Relaxed structures: GaAlNAs

One point defect at a time was put into GaAlNAs: Al-on-Ga antisite; As vacancy; As interstitial. The perfect cell has 36 atoms. Its lattice was held, and the atoms relaxed.

A neutral Al-on-Ga antisite in GaAlNAs (P3m1), 36-atom cell, relaxed in PBEsol (VASP):
{"group": "R3m", "cell": {"a": 10.561, "c": 17.955}, "sites": [["Al", "3a", 0, 0, 0.5338], ["Al", "9b", 0.1095, 0.5548, 0.0719], ["Al", "9b", 0.111, 0.5555, 0.4057], ["Al", "9b", 0.1111, 0.5555, 0.739], ["As", "9b", 0.1091, 0.2182, 0.6008], ["As", "9b", 0.111, 0.5555, 0.6006], ["As", "9b", 0.1111, 0.2222, 0.2671], ["Ga", "3a", 0, 0, 0.2045], ["Ga", "3a", 0, 0, 0.8713], ["Ga", "18c", 0.0005, 0.3346, 0.2048], ["N", "3a", 0, 0, 0.0949], ["N", "3a", 0, 0, 0.429], ["N", "3a", 0, 0, 0.7619], ["N", "18c", 0.0001, 0.3331, 0.7616]]}

A neutral As vacancy in GaAlNAs (P3m1), 36-atom cell, relaxed in PBEsol (VASP):
{"group": "R3m", "cell": {"a": 10.561, "c": 17.955}, "sites": [["Al", "3a", 0, 0, 0.1859], ["Al", "3a", 0, 0, 0.51], ["Al", "3a", 0, 0, 0.8676], ["Al", "18c", 0.0003, 0.333, 0.1829], ["As", "3a", 0, 0, 0.0469], ["As", "3a", 0, 0, 0.3737], ["As", "18c", 0.0167, 0.3439, 0.3767], ["Ga", "9b", 0.1745, 0.0872, 0.6469], ["Ga", "9b", 0.2205, 0.4409, 0.9826], ["Ga", "9b", 0.2213, 0.4427, 0.6527], ["N", "9b", 0.2191, 0.1096, 0.8742], ["N", "9b", 0.221, 0.1105, 0.5365], ["N", "9b", 0.2218, 0.4436, 0.8726]]}

A neutral As interstitial in GaAlNAs (P3m1), 36-atom cell, relaxed in PBEsol (VASP):
37
Lattice="-5.2803 -3.0486 5.985 0 6.0972 5.985 -5.2803 3.0486 -5.985" pbc="T T T"
Al -5.164 2.831 -3.318
As -5.005 3.043 -0.794
Ga -7.053 3.812 0.023
Ga -9.159 0.902 0.082
Ga -3.273 4.371 0.226
Ga -5.351 7.237 0.167
Ga -5.419 1.031 0.437
Ga -2.334 1.438 1.034
N -7.221 3.995 2
N -9.064 1.002 2.082
N -5.203 6.95 2.141
N -1.553 0.247 2.213
N -6.04 1.127 2.197
N -2.875 4.657 2.169
Al -8.874 2.89 2.371
Al -6.746 5.836 2.366
As -3.571 2.852 2.619
Al -7.435 0.103 2.697
Al -5.938 2.845 2.761
Al -3.523 6.34 2.757
Al -2.669 -0.857 3.077
Al -1.257 4.334 3.075
As -7.128 6.384 4.798
As -8.797 3.294 4.858
As -3.778 0.01 5.04
As -1.71 2.9 4.982
As -6.954 -0.142 5.225
As -5.455 3.426 5.152
As -3.497 6.212 5.335
Ga -5.376 1.344 6.179
Ga -3.389 4.029 6.169
Ga -7.227 4.368 6.326
N -4.96 1.118 8.069
N -3.125 3.721 8.06
N -7.564 4.479 8.137
Al -4.106 2.517 9.081
As -5.818 3.171 10.699
